Relaxed structures: Cd3MgZn2Se5Te

Shear strain was applied to Cd3MgZn2Se5Te between [100] and [010]. The strain is the decrease of the right angle between them, in hundredths of a radian. Indices refer to the conventional cell of the ordered crystal (Cm). Only the atoms relaxed in the strained cells.

Cd3MgZn2Se5Te (Cm), +0.75% shear strain between [100] and [010], relaxed in HSE06 (VASP):
12
Lattice="-0.016 -4.2693 0 7.0907 2.1612 -0.0005 1.9418 2.1419 10.9145" pbc="T T T"
Se 6.423 0.025 1.367
Mg 3.894 0.014 1.817
Se 3.305 -2.12 3.178
Cd 0.683 -2.139 3.642
Se 6.979 2.159 4.978
Zn 4.522 -2.115 5.354
Te 3.92 0.021 6.812
Cd 8.235 2.159 7.299
Se 7.581 0.026 8.714
Zn 5.166 0.023 9.184
Se 4.617 2.157 10.425
Cd 2.001 2.138 10.9

Cd3MgZn2Se5Te (Cm), +0.75% shear strain between [100] and [010], relaxed in PBEsol (VASP):
12
Lattice="-0.0159 -4.234 0 7.0285 2.1434 -0.0001 1.9255 2.1242 10.8206" pbc="T T T"
Se 6.383 0.027 1.352
Mg 3.856 0.013 1.801
Se 3.273 -2.103 3.173
Cd 0.675 -2.121 3.619
Se 6.906 2.142 4.941
Zn 4.477 -2.101 5.32
Te 3.888 0.018 6.754
Cd 8.166 2.145 7.236
Se 7.51 0.029 8.64
Zn 5.117 0.021 9.094
Se 4.583 2.138 10.311
Cd 1.996 2.123 10.798

Cd3MgZn2Se5Te (Cm), +0.75% shear strain between [100] and [010], relaxed in r2SCAN (VASP):
12
Lattice="-0.016 -4.2582 0 7.077 2.1556 -0.0009 1.9375 2.1363 10.8808" pbc="T T T"
Se 6.413 0.019 1.362
Mg 3.89 0.013 1.812
Se 3.306 -2.114 3.174
Cd 0.687 -2.138 3.633
Se 6.952 2.15 4.963
Zn 4.51 -2.099 5.342
Te 3.913 0.028 6.79
Cd 8.216 2.149 7.275
Se 7.553 0.023 8.691
Zn 5.15 0.029 9.151
Se 4.617 2.155 10.385
Cd 2.007 2.127 10.86

Cd3MgZn2Se5Te (Cm), +1.5% shear strain between [100] and [010], relaxed in HSE06 (VASP):
12
Lattice="-0.032 -4.2693 0 7.0987 2.1878 -0.0005 1.9499 2.1492 10.9145" pbc="T T T"
Se 6.423 0.05 1.367
Mg 3.894 0.028 1.817
Se 3.297 -2.105 3.178
Cd 0.675 -2.142 3.641
Se 6.987 2.184 4.978
Zn 4.514 -2.098 5.354
Te 3.92 0.039 6.812
Cd 8.243 2.186 7.298
Se 7.581 0.054 8.714
Zn 5.166 0.046 9.184
Se 4.625 2.179 10.426
Cd 2.009 2.143 10.9

Cd3MgZn2Se5Te (Cm), +1.5% shear strain between [100] and [010], relaxed in PBEsol (VASP):
12
Lattice="-0.0318 -4.234 0 7.0365 2.1697 -0.0001 1.9334 2.1314 10.8206" pbc="T T T"
Se 6.383 0.053 1.352
Mg 3.856 0.027 1.801
Se 3.265 -2.088 3.173
Cd 0.667 -2.123 3.619
Se 6.914 2.168 4.941
Zn 4.469 -2.084 5.32
Te 3.887 0.036 6.754
Cd 8.174 2.17 7.236
Se 7.51 0.057 8.64
Zn 5.117 0.04 9.094
Se 4.591 2.158 10.311
Cd 2.004 2.128 10.798

Cd3MgZn2Se5Te (Cm), +1.5% shear strain between [100] and [010], relaxed in r2SCAN (VASP):
12
Lattice="-0.032 -4.2582 0 7.085 2.182 -0.0009 1.9455 2.1435 10.8808" pbc="T T T"
Se 6.413 0.044 1.363
Mg 3.889 0.028 1.811
Se 3.297 -2.098 3.174
Cd 0.679 -2.142 3.634
Se 6.96 2.174 4.964
Zn 4.503 -2.08 5.34
Te 3.912 0.048 6.789
Cd 8.224 2.173 7.277
Se 7.553 0.049 8.692
Zn 5.15 0.052 9.149
Se 4.625 2.178 10.384
Cd 2.015 2.131 10.862

Cd3MgZn2Se5Te (Cm), +2.25% shear strain between [100] and [010], relaxed in HSE06 (VASP):
12
Lattice="-0.0481 -4.2693 0 7.1067 2.2143 -0.0005 1.9579 2.1564 10.9145" pbc="T T T"
Se 6.423 0.077 1.367
Mg 3.894 0.042 1.818
Se 3.289 -2.089 3.178
Cd 0.667 -2.144 3.641
Se 6.995 2.21 4.978
Zn 4.506 -2.08 5.354
Te 3.92 0.058 6.813
Cd 8.251 2.212 7.298
Se 7.581 0.082 8.713
Zn 5.166 0.064 9.184
Se 4.634 2.199 10.426
Cd 2.017 2.149 10.9

Cd3MgZn2Se5Te (Cm), +2.25% shear strain between [100] and [010], relaxed in PBEsol (VASP):
12
Lattice="-0.0476 -4.234 0 7.0444 2.196 -0.0001 1.9413 2.1386 10.8206" pbc="T T T"
Se 6.383 0.079 1.352
Mg 3.856 0.04 1.802
Se 3.257 -2.073 3.173
Cd 0.659 -2.125 3.618
Se 6.922 2.194 4.941
Zn 4.461 -2.066 5.32
Te 3.887 0.055 6.754
Cd 8.181 2.196 7.236
Se 7.51 0.084 8.64
Zn 5.117 0.06 9.094
Se 4.599 2.179 10.311
Cd 2.012 2.134 10.798

Cd3MgZn2Se5Te (Cm), +2.25% shear strain between [100] and [010], relaxed in r2SCAN (VASP):
12
Lattice="-0.048 -4.2582 0 7.093 2.2085 -0.0009 1.9535 2.1508 10.8808" pbc="T T T"
Se 6.413 0.071 1.363
Mg 3.889 0.043 1.811
Se 3.289 -2.082 3.174
Cd 0.671 -2.145 3.634
Se 6.968 2.2 4.964
Zn 4.495 -2.062 5.34
Te 3.912 0.067 6.789
Cd 8.232 2.198 7.277
Se 7.553 0.076 8.691
Zn 5.15 0.071 9.149
Se 4.633 2.198 10.384
Cd 2.023 2.137 10.862
